Relaxed structures: KHfO3

One point defect at a time was put into KHfO3: O vacancy (3-fold site); K vacancy. The perfect cell has 40 atoms. Its lattice was held, and the atoms relaxed.

KHfO3 (C2/m), relaxed in r2SCAN:
{"group": "C2/m", "cell": {"a": 11.005, "b": 4.124, "c": 7.201, "beta": 119.8}, "sites": [["Hf", "4i", 0.1153, 0.5, 0.9317], ["K", "4i", 0.1329, 0, 0.4563], ["O", "4i", 0.0646, 0.5, 0.6029], ["O", "4i", 0.0999, 0.5, 0.1971], ["O", "4i", 0.1602, 0, 0.9412]]}

KHfO3 (C2/m), relaxed in r2SCAN+D3(BJ):
{"group": "C2/m", "cell": {"a": 10.955, "b": 4.119, "c": 7.174, "beta": 119.84}, "sites": [["Hf", "4i", 0.1154, 0.5, 0.9317], ["K", "4i", 0.133, 0, 0.4557], ["O", "4i", 0.0653, 0.5, 0.603], ["O", "4i", 0.1005, 0.5, 0.1983], ["O", "4i", 0.1597, 0, 0.9411]]}

A neutral O vacancy (3-fold site) in KHfO3 (C2/m), 40-atom cell, relaxed in r2SCAN:
39
Lattice="0 -8.2484 0 3.564 -4.1242 -6.257 7.4409 -4.1242 6.2313" pbc="T T T"
O 3.961 -10.325 -5.026
O 3.961 -6.172 -5.026
K 3.384 -8.248 -3.401
K 3.414 -4.124 -3.403
K 5.673 -10.302 -2.875
K 5.673 -6.195 -2.875
O 7.625 -12.373 -2.511
O 2.111 -10.333 -2.473
O 7.661 -8.248 -2.484
O 2.111 -6.164 -2.473
O 5.108 -8.248 -1.25
O 5.112 -4.124 -1.237
Hf 7.013 -12.373 -0.445
O 7.478 -10.311 -0.386
O 1.993 -8.248 -0.376
Hf 7.02 -8.248 -0.443
Hf 1.502 -6.197 -0.425
O 7.478 -6.186 -0.386
Hf 1.502 -2.052 -0.425
O 3.52 -10.332 0.343
O 3.52 -6.165 0.343
Hf 9.489 -14.427 0.409
O 9.024 -12.373 0.363
Hf 9.489 -10.319 0.409
Hf 3.986 -8.248 0.404
O 9.035 -8.248 0.353
Hf 3.996 -4.124 0.425
O 5.914 -12.373 1.223
O 5.895 -8.248 1.211
O 8.876 -10.331 2.468
O 3.373 -8.248 2.46
O 8.876 -6.166 2.468
O 3.412 -4.124 2.481
K 5.339 -10.304 2.836
K 5.339 -6.193 2.836
K 7.605 -8.248 3.333
K 7.577 -12.373 3.399
O 7.042 -10.276 5.005
O 7.042 -6.221 5.005

A neutral O vacancy (3-fold site) in KHfO3 (C2/m), 40-atom cell, relaxed in PBEsol:
39
Lattice="0 -8.2222 0 3.5526 -4.1111 -6.2097 7.4518 -4.1111 6.2039" pbc="T T T"
O 3.944 -10.293 -4.974
O 3.944 -6.152 -4.974
K 3.374 -8.222 -3.375
K 3.399 -4.111 -3.368
K 5.675 -10.268 -2.849
K 5.675 -6.176 -2.849
O 7.619 -12.333 -2.484
O 2.101 -10.299 -2.452
O 7.652 -8.222 -2.456
O 2.101 -6.145 -2.452
O 5.119 -12.333 -1.233
O 5.113 -8.222 -1.244
Hf 7.014 -12.333 -0.427
O 7.477 -10.278 -0.364
O 1.99 -8.222 -0.36
Hf 7.02 -8.222 -0.424
Hf 1.5 -6.18 -0.415
O 7.477 -6.166 -0.364
Hf 1.5 -2.042 -0.415
O 3.521 -10.3 0.337
O 3.521 -6.144 0.337
Hf 9.488 -14.381 0.421
O 9.023 -12.333 0.373
Hf 9.488 -10.286 0.421
Hf 3.985 -8.222 0.403
O 9.034 -8.222 0.362
Hf 3.998 -4.111 0.424
O 5.906 -12.333 1.235
O 5.888 -8.222 1.224
O 8.883 -10.298 2.471
O 3.382 -8.222 2.451
O 8.883 -6.146 2.471
O 3.419 -4.111 2.469
K 5.338 -10.271 2.827
K 5.338 -6.174 2.827
K 7.619 -8.222 3.326
K 7.588 -12.333 3.389
O 7.059 -10.241 4.976
O 7.059 -6.203 4.976

A neutral O vacancy (3-fold site) in KHfO3 (C2/m), 40-atom cell, relaxed in r2SCAN+D3(BJ):
39
Lattice="0 -8.2378 0 3.5517 -4.1189 -6.2333 7.4032 -4.1189 6.2008" pbc="T T T"
O 3.949 -10.306 -5
O 3.949 -6.17 -5
K 3.368 -8.238 -3.386
K 3.413 -4.119 -3.403
K 5.645 -10.288 -2.863
K 5.645 -6.188 -2.863
O 7.596 -12.357 -2.506
O 2.112 -10.329 -2.464
O 7.638 -8.238 -2.477
O 2.112 -6.147 -2.464
O 5.084 -8.238 -1.256
O 5.085 -4.119 -1.244
Hf 6.981 -12.357 -0.448
O 7.438 -10.297 -0.389
O 1.976 -8.238 -0.379
Hf 6.99 -8.238 -0.446
Hf 1.498 -6.183 -0.425
O 7.438 -6.178 -0.389
Hf 1.498 -2.054 -0.425
O 3.509 -10.317 0.341
O 9.001 -8.238 0.347
O 3.509 -6.158 0.341
Hf 9.445 -14.407 0.402
O 8.986 -12.357 0.356
Hf 9.445 -10.307 0.402
Hf 3.964 -8.238 0.399
Hf 3.975 -4.119 0.421
O 5.886 -12.357 1.222
O 5.867 -8.238 1.209
O 3.345 -8.238 2.446
O 8.827 -10.323 2.453
O 8.827 -6.153 2.453
O 3.388 -4.119 2.469
K 5.316 -10.289 2.817
K 5.316 -6.187 2.817
K 7.57 -8.238 3.312
K 7.529 -12.357 3.391
O 7.006 -10.258 4.973
O 7.006 -6.218 4.973

A neutral K vacancy in KHfO3 (C2/m), 40-atom cell, spin-polarized, relaxed in r2SCAN:
39
Lattice="0 -8.2484 0 3.564 -4.1242 -6.257 7.4409 -4.1242 6.2313" pbc="T T T"
O 3.985 -10.288 -5.068
O 3.985 -6.209 -5.068
K 3.466 -8.248 -3.434
K 5.396 -10.489 -2.867
K 5.396 -6.008 -2.867
O 2.218 -10.393 -2.566
O 2.218 -6.104 -2.566
O 7.599 -12.373 -2.453
O 7.592 -8.248 -2.489
O 5.099 -8.248 -1.239
O 5.13 -4.124 -1.152
O 1.999 -8.248 -0.5
Hf 7.013 -8.248 -0.465
Hf 7.019 -12.373 -0.391
O 7.507 -10.312 -0.351
Hf 1.537 -6.177 -0.433
O 7.507 -6.185 -0.351
O 1.984 -4.124 -0.398
Hf 1.537 -2.072 -0.433
Hf 9.543 -14.451 0.378
O 9.07 -12.373 0.398
O 3.523 -10.305 0.37
Hf 9.543 -10.294 0.378
Hf 4.005 -8.248 0.426
O 9.046 -8.248 0.357
O 3.523 -6.192 0.37
Hf 3.986 -4.124 0.459
O 5.906 -8.248 1.214
O 5.897 -4.124 1.28
O 8.923 -14.337 2.497
O 8.923 -10.408 2.497
O 3.411 -8.248 2.489
O 3.31 -4.124 2.504
K 5.252 -10.281 2.879
K 5.252 -6.216 2.879
K 7.759 -8.248 3.28
K 7.49 -12.373 3.404
O 7.076 -10.301 4.963
O 7.076 -6.196 4.963

A neutral K vacancy in KHfO3 (C2/m), 40-atom cell, spin-polarized, relaxed in PBEsol:
39
Lattice="0 -8.2222 0 3.5526 -4.1111 -6.2097 7.4518 -4.1111 6.2039" pbc="T T T"
O 3.969 -10.248 -5.024
O 3.969 -6.196 -5.024
K 3.421 -8.222 -3.406
K 5.351 -10.461 -2.841
K 5.351 -5.984 -2.841
O 2.194 -10.337 -2.528
O 7.59 -8.222 -2.477
O 2.194 -6.107 -2.528
O 7.594 -12.333 -2.431
O 5.105 -8.222 -1.225
O 5.135 -4.111 -1.154
O 2.006 -8.222 -0.458
Hf 7.022 -12.333 -0.371
Hf 7.005 -8.222 -0.421
Hf 1.538 -6.156 -0.439
O 1.995 -4.111 -0.386
Hf 1.538 -2.066 -0.439
O 7.497 -10.275 -0.347
O 7.497 -6.17 -0.347
Hf 9.543 -14.403 0.395
O 9.062 -12.333 0.375
O 3.529 -10.276 0.389
Hf 9.543 -10.264 0.395
Hf 3.996 -8.222 0.43
O 9.038 -8.222 0.361
O 3.529 -6.168 0.389
Hf 3.991 -4.111 0.445
O 5.898 -8.222 1.241
O 5.888 -4.111 1.29
O 8.935 -14.278 2.477
O 8.935 -10.389 2.477
O 3.402 -8.222 2.494
O 3.306 -4.111 2.519
K 5.287 -10.238 2.876
K 5.287 -6.207 2.876
K 7.852 -8.222 3.261
K 7.529 -12.333 3.391
O 7.091 -10.271 4.933
O 7.091 -6.173 4.933

A neutral K vacancy in KHfO3 (C2/m), 40-atom cell, spin-polarized, relaxed in r2SCAN+D3(BJ):
39
Lattice="0 -8.2378 0 3.5517 -4.1189 -6.2333 7.4032 -4.1189 6.2008" pbc="T T T"
O 3.973 -10.28 -5.042
O 3.973 -6.196 -5.042
K 3.454 -8.238 -3.423
K 5.373 -10.472 -2.854
K 5.373 -6.004 -2.854
O 2.218 -10.388 -2.556
O 2.218 -6.088 -2.556
O 7.566 -8.238 -2.484
O 7.575 -12.357 -2.447
O 5.075 -8.238 -1.245
O 5.104 -4.119 -1.159
O 1.987 -8.238 -0.509
Hf 6.983 -8.238 -0.467
Hf 6.989 -12.357 -0.394
O 7.468 -10.298 -0.355
Hf 1.532 -6.169 -0.435
O 7.468 -6.177 -0.355
O 1.97 -4.119 -0.399
Hf 1.532 -2.069 -0.435
Hf 9.497 -14.433 0.372
O 9.032 -12.357 0.395
O 3.512 -10.291 0.367
Hf 9.497 -10.281 0.372
Hf 3.984 -8.238 0.422
O 9.008 -8.238 0.354
O 3.512 -6.184 0.367
Hf 3.965 -4.119 0.454
O 5.88 -8.238 1.213
O 5.87 -4.119 1.277
O 8.877 -14.318 2.481
O 8.877 -10.396 2.481
O 3.388 -8.238 2.477
O 3.285 -4.119 2.491
K 5.23 -10.268 2.86
K 5.23 -6.208 2.86
K 7.718 -8.238 3.262
K 7.45 -12.357 3.389
O 7.038 -10.285 4.931
O 7.038 -6.191 4.931
